Trigonal AuInSTe from first principles

This crystal was derived from AuAlSTe (R3m; itself made from ZnTe by substitution) by replacing Al by In.

PBE+D3(BJ): plane-wave DFT (GPAW), gave the structure

Computing times, on virtual CPUs of a shared server
Method | k-points | One run
PBE+D3(BJ) (GPAW) | 11×11×11 | 4.3 min on 8 CPUs
r2SCAN+rVV10 (VASP) | 11×11×11 | not given
One run is the wall time to compute the 4-atom cell from scratch, at fixed geometry with those k-points, plus any analysis of its bands, orbitals and charges, which differs between methods.

A machine-learned potential finds that this structure, once disturbed, distorts and gains at least 79 meV per atom. The density of states is a broadened average over interpolated bands, and can be 20% or more from the value at the Fermi level itself. The formation energy's elemental references include the S8 molecule.

The crystal is trigonal, R3m (No. 160, hexagonal axes), with a = 4.295 Å, c = 20.985 Å. Its sites are In 3a (0, 0, 0.7312); S 3a (0, 0, 0.6149); Te 3a (0, 0, 0.1298); Au 3a (0, 0, 0.2741).

Property | PBE+D3(BJ)
Formation energy (eV/atom) | −0.179
Volume per atom (Å³) | 27.94
Density of states at E_F (states/eV per atom) | 0.08

It has no band gap in PBE+D3(BJ), and the states at the Fermi level are mainly Au d and S p.